Relaxed structures: GeSi3O8

One point defect at a time was put into GeSi3O8: Si vacancy (site 2 of 2); O interstitial; Li interstitial. The perfect cell has 24 atoms. Its lattice was held, and the atoms relaxed.

A neutral Si vacancy (site 2 of 2) in GeSi3O8 (Cmmm), 24-atom cell, spin-polarized, relaxed in PBE (VASP):
{"group": "Immm", "cell": {"a": 6.047, "b": 6.099, "c": 10.999}, "sites": [["Ge", "4i", 0, 0, 0.2605], ["O", "4g", 0, 0.3052, 0], ["O", "4h", 0, 0.32, 0.5], ["O", "8l", 0, 0.3124, 0.2539], ["O", "8m", 0.1963, 0, 0.12], ["O", "8m", 0.2165, 0, 0.3743], ["Si", "2a", 0, 0, 0], ["Si", "4j", 0, 0.5, 0.1246], ["Si", "4j", 0, 0.5, 0.3759]]}

A neutral O interstitial in GeSi3O8 (Cmmm), 24-atom cell, relaxed in PBE (VASP):
25
Lattice="6.0467 0 0 0 -6.0989 0 -3.0233 -3.0495 -5.4997" pbc="T T T"
O 0.518 -7.941 -5.045
Si 3.002 -6.1 -4.175
O -1.185 -6.118 -4.128
O 1.196 -5.955 -4.072
O -1.781 -3.071 -4.105
O 1.895 -3.189 -4.035
Si 0.041 -3.125 -4.022
O 3.031 -7.308 -2.862
Si -0.037 -6.167 -2.796
O 3.072 -4.962 -2.848
Si 3.06 -3.117 -2.785
O -0.01 -4.259 -2.719
O -0.049 -1.913 -2.732
Si 2.981 -6.173 -1.559
O 1.128 -6.237 -1.546
O 4.804 -6.121 -1.476
O 4.207 -3.068 -1.453
O 1.826 -2.906 -1.51
Si 0.02 -3.051 -1.406
O 2.508 -4.889 -0.535
Ge -0.001 -6.114 -0.04
O 0 -4.192 -0.041
Ge 3.022 -2.904 -0.041
O 0 -1.94 -0.041
O 3.022 -1.054 -0.041

A neutral Li interstitial in GeSi3O8 (Cmmm), 24-atom cell, relaxed in PBE (VASP):
{"group": "C2", "cell": {"a": 8.588, "b": 10.999, "c": 6.047, "beta": 134.75}, "sites": [["Ge", "4c", 0.2432, 0.7547, 0.9895], ["Li", "2b", 0, 0.1301, 0.5], ["O", "4c", 0.0549, 0.4995, 0.3168], ["O", "4c", 0.0559, 0.0066, 0.3171], ["O", "4c", 0.0675, 0.754, 0.3295], ["O", "4c", 0.0705, 0.2484, 0.3322], ["O", "4c", 0.2221, 0.6172, 0.173], ["O", "4c", 0.2387, 0.8872, 0.1904], ["O", "4c", 0.2412, 0.3873, 0.1934], ["O", "4c", 0.2495, 0.1176, 0.1977], ["Si", "4c", 0.2359, 0.6241, 0.501], ["Si", "4c", 0.241, 0.5012, 0.9895], ["Si", "4c", 0.249, 0.8798, 0.4982]]}
